Relaxed structures: Na2ZnGeO4

In Na2ZnGeO4, one O atom in 16 (site 1 of 4) was replaced by N or S. All runs used one cell of 32 atoms, in which the atoms and the lattice relaxed.

Na2ZnGeO4 (Pc), relaxed in HSE06:
{"group": "Pc", "cell": {"a": 5.359, "b": 5.623, "c": 8.895, "beta": 126.93}, "sites": [["Ge", "2a", 0.7657, 0.3153, 0.2525], ["Na", "2a", 0.0001, 0.1769, 0.9998], ["Na", "2a", 0.253, 0.3255, 0.755], ["O", "2a", 0.1174, 0.2938, 0.2786], ["O", "2a", 0.4782, 0.1534, 0.0503], ["O", "2a", 0.6565, 0.3832, 0.7262], ["O", "2a", 0.8297, 0.2056, 0.4577], ["Zn", "2a", 0.5147, 0.1856, 0.5053]]}

Na2ZnGeO4 (Pc), relaxed in PBEsol:
{"group": "Pc", "cell": {"a": 5.339, "b": 5.586, "c": 8.912, "beta": 126.7}, "sites": [["Ge", "2a", 0.7656, 0.3147, 0.2524], ["Na", "2a", 0.2526, 0.3214, 0.7551], ["Na", "2a", 0.9995, 0.1785, 0.9997], ["O", "2a", 0.1207, 0.2932, 0.2784], ["O", "2a", 0.4759, 0.1525, 0.0489], ["O", "2a", 0.6554, 0.3797, 0.7263], ["O", "2a", 0.8312, 0.2057, 0.4592], ["Zn", "2a", 0.5143, 0.1872, 0.5052]]}

N substituting for O (site 1 of 4) in Na2ZnGeO4 (Pc), 1 in 16, spin-polarized, relaxed in HSE06:
32
Lattice="5.4088 5.626 0.022 -5.4056 5.6231 0.0098 -5.3913 0.0189 7.0992" pbc="T T T"
Na 0.016 0.997 0.01
Na -0.077 6.638 0.099
O 0.7 4.494 0.319
O 0.708 10.105 0.336
O -1.812 4.003 1.575
O -1.808 9.552 1.58
Na -2.671 1.847 1.719
Ge -0.069 3.862 1.769
Na -2.727 7.441 1.775
Ge -0.06 9.475 1.783
O 0.354 2.161 1.937
O 0.43 7.795 1.98
O -5.035 4.775 3.194
O 0.415 4.752 3.212
Na -2.727 4.652 3.542
Zn -5.465 6.685 3.542
Zn -0.008 6.669 3.531
Na -2.679 10.252 3.566
O -2.026 1.162 3.835
O -1.941 6.782 3.868
O -4.516 1.653 5.127
N -4.536 7.31 5.15
Ge -2.771 1.781 5.299
Na -5.366 3.796 5.298
Ge -2.709 7.4 5.326
Na -5.477 9.521 5.356
O -2.354 3.486 5.49
O -2.268 9.099 5.521
O -7.723 6.502 6.755
O -2.245 6.47 6.753
Zn -8.15 4.59 7.056
Zn -2.746 4.583 7.085

N substituting for O (site 1 of 4) in Na2ZnGeO4 (Pc), 1 in 16, spin-polarized, relaxed in PBEsol:
32
Lattice="5.3844 5.5849 0.0235 -5.3764 5.5773 0.0136 -5.3662 0.0198 7.1404" pbc="T T T"
Na 0.014 1.004 0.006
Na -0.059 6.595 0.097
O 0.697 4.445 0.311
O 0.708 10.034 0.331
O -1.826 3.982 1.592
O -1.818 9.477 1.594
Na -2.643 1.808 1.732
Ge -0.071 3.834 1.784
Na -2.711 7.357 1.785
Ge -0.057 9.407 1.795
O 0.343 2.115 1.954
O 0.446 7.718 1.993
O -5.011 4.743 3.225
O 0.424 4.72 3.239
Na -2.717 4.61 3.566
Zn -5.412 6.649 3.594
Zn -0.003 6.629 3.551
Na -2.654 10.163 3.591
O -2.007 1.153 3.849
O -1.929 6.734 3.881
O -4.512 1.629 5.157
N -4.533 7.262 5.182
Ge -2.753 1.764 5.328
Na -5.332 3.786 5.328
Ge -2.707 7.341 5.355
Na -5.44 9.475 5.387
O -2.343 3.483 5.518
O -2.249 9.05 5.561
O -7.675 6.45 6.809
O -2.239 6.417 6.803
Zn -8.108 4.547 7.1
Zn -2.731 4.536 7.126

N substituting for O (site 1 of 4) in Na2ZnGeO4 (Pc), 1 in 16, spin-polarized, relaxed in r2SCAN:
32
Lattice="5.3661 5.5756 0.0232 -5.356 5.566 0.0136 -5.347 0.0185 7.1383" pbc="T T T"
Na 0.021 1.005 0.009
Na -0.06 6.584 0.1
O 0.689 4.441 0.318
O 0.702 10.013 0.34
O -1.816 3.974 1.592
O -1.806 9.453 1.594
Na -2.626 1.8 1.729
Ge -0.07 3.822 1.782
Na -2.697 7.333 1.786
Ge -0.055 9.383 1.795
O 0.342 2.114 1.95
O 0.445 7.703 1.99
O -4.995 4.722 3.219
O 0.422 4.699 3.233
Zn 0.001 6.61 3.548
Na -2.702 4.598 3.563
Zn -5.403 6.627 3.583
Na -2.636 10.138 3.589
O -2.013 1.152 3.854
O -1.927 6.722 3.887
O -4.497 1.626 5.157
N -4.514 7.253 5.184
Ge -2.748 1.765 5.326
Na -5.303 3.783 5.329
Ge -2.688 7.333 5.356
Na -5.419 9.473 5.389
O -2.342 3.476 5.513
O -2.236 9.033 5.555
O -7.65 6.446 6.8
O -2.224 6.412 6.793
Zn -8.077 4.541 7.097
Zn -2.719 4.532 7.126

S substituting for O (site 1 of 4) in Na2ZnGeO4 (Pc), 1 in 16, relaxed in HSE06:
32
Lattice="5.5101 5.6185 0.0542 -5.454 5.5647 -0.0404 -5.411 -0.018 7.1882" pbc="T T T"
O 0.797 10.038 0.318
O 0.804 4.421 0.393
Na -0.319 6.409 0.369
O -1.748 9.427 1.532
O -1.765 4.082 1.568
Na -2.666 1.824 1.665
Ge 0.005 9.379 1.737
Ge -0.031 3.841 1.822
Na -2.806 7.388 1.815
O 0.32 2.127 1.962
O 0.536 7.72 1.975
O -5.089 4.689 3.118
O 0.484 4.731 3.256
Zn -5.638 6.546 3.416
Na -2.776 4.644 3.552
Zn 0.1 6.663 3.56
Na -2.636 10.082 3.613
O -2.109 1.113 3.866
O -1.85 6.748 3.907
O -4.553 1.645 5.137
Ge -2.809 1.767 5.344
Na -5.261 3.881 5.364
Na -0.151 4.131 5.44
S -4.649 7.164 5.364
Ge -2.468 7.32 5.446
O -2.402 3.474 5.525
O -7.544 3.394 5.599
O -7.883 6.44 6.783
O -1.952 6.351 6.825
Zn -8.189 4.491 7.1
Na -5.229 1.022 7.188
Zn -2.686 4.532 7.195

S substituting for O (site 1 of 4) in Na2ZnGeO4 (Pc), 1 in 16, relaxed in PBEsol:
32
Lattice="5.4863 5.5864 0.0538 -5.4276 5.5299 -0.0389 -5.3876 -0.0186 7.2064" pbc="T T T"
O 0.799 9.976 0.301
O 0.802 4.394 0.377
Na -0.315 6.374 0.375
O -1.758 9.373 1.543
O -1.774 4.064 1.577
Na -2.65 1.804 1.664
Ge 0.008 9.328 1.741
Ge -0.027 3.819 1.828
Na -2.791 7.335 1.822
O 0.325 2.091 1.967
O 0.546 7.657 1.98
O -5.061 4.662 3.142
O 0.487 4.702 3.277
Zn -5.606 6.514 3.434
Na -2.762 4.613 3.563
Zn 0.103 6.629 3.57
Na -2.622 10.021 3.624
O -2.096 1.109 3.854
O -1.841 6.709 3.901
O -4.551 1.635 5.154
Ge -2.792 1.754 5.354
Na -5.238 3.87 5.378
S -4.645 7.105 5.376
O -2.388 3.475 5.539
Na -0.143 4.109 5.452
Ge -2.458 7.275 5.46
O -7.506 3.396 5.611
O -7.848 6.398 6.816
O -1.939 6.307 6.856
Zn -8.15 4.456 7.119
Na -5.206 1.019 7.206
Zn -2.672 4.501 7.215

S substituting for O (site 1 of 4) in Na2ZnGeO4 (Pc), 1 in 16, relaxed in r2SCAN:
32
Lattice="5.4739 5.573 0.0524 -5.4101 5.5116 -0.0413 -5.3721 -0.0236 7.2033" pbc="T T T"
O 0.794 9.957 0.31
O 0.8 4.372 0.386
Na -0.325 6.344 0.376
O -1.744 9.333 1.538
O -1.763 4.06 1.575
Na -2.621 1.787 1.662
Ge 0.013 9.292 1.736
Ge -0.028 3.801 1.829
Na -2.784 7.297 1.819
O 0.31 2.08 1.971
O 0.557 7.631 1.965
O -5.051 4.63 3.136
O 0.49 4.678 3.268
Zn -5.59 6.482 3.44
Na -2.754 4.597 3.557
Zn 0.112 6.607 3.556
Na -2.599 9.974 3.619
O -2.1 1.099 3.864
O -1.834 6.691 3.898
O -4.544 1.631 5.147
Ge -2.795 1.754 5.348
Na -5.208 3.866 5.377
S -4.624 7.096 5.382
O -2.388 3.465 5.527
Na -0.15 4.133 5.454
Ge -2.436 7.256 5.452
O -7.473 3.379 5.61
O -1.916 6.288 6.834
O -7.836 6.387 6.802
Zn -8.128 4.441 7.113
Na -5.176 1.024 7.201
Zn -2.659 4.485 7.211
